Crystal record: Hf2TiSe6 (C2/m)

The starting structure is that of HfSe2 (P-3m1), with 1/3 of the Hf replaced by Ti in one ordered arrangement.

How was it computed?
PBE+D3(BJ): plane-wave DFT (VASP), gave the structure

Computing times, on virtual CPUs of a shared server
Method | k-points | One run
PBE+D3(BJ) (VASP) | 9×9×4 | 3 min on 4 CPUs
One run is the wall time to compute the 9-atom cell from scratch, at fixed geometry with those k-points, plus any analysis of its bands, orbitals and charges, which differs between methods.

The density of states is a broadened average over interpolated bands, and can be 20% or more from the value at the Fermi level itself. The orbitals' densities at the program's own Fermi level add up to more than the PBE+D3(BJ) density of states. Two such values in three are over 10% too low, and some by half.

What does the calculation predict?
Property | PBE+D3(BJ)
Formation energy (eV/atom) | −1.249
Volume per atom (Å³) | 23.03
Density of states at E_F (states/eV per atom) | 0.15

It has no band gap in PBE+D3(BJ), and the states at the Fermi level are mainly Ti d and Se p.

Where are the atoms?
data_Hf2TiSe6
_symmetry_space_group_name_H-M 'C2/m'
_symmetry_Int_Tables_number 12
_cell_length_a 13.587
_cell_length_b 3.643
_cell_length_c 8.708
_cell_angle_alpha 90
_cell_angle_beta 105.94
_cell_angle_gamma 90
loop_
_atom_site_label
_atom_site_fract_x
_atom_site_fract_y
_atom_site_fract_z
Ti1 0 0.5 0
Se1 0.5204 0 0.3022
Se2 0.1885 0 0.6441
Se3 0.1373 0 0.0174
Hf1 0.1654 0 0.3288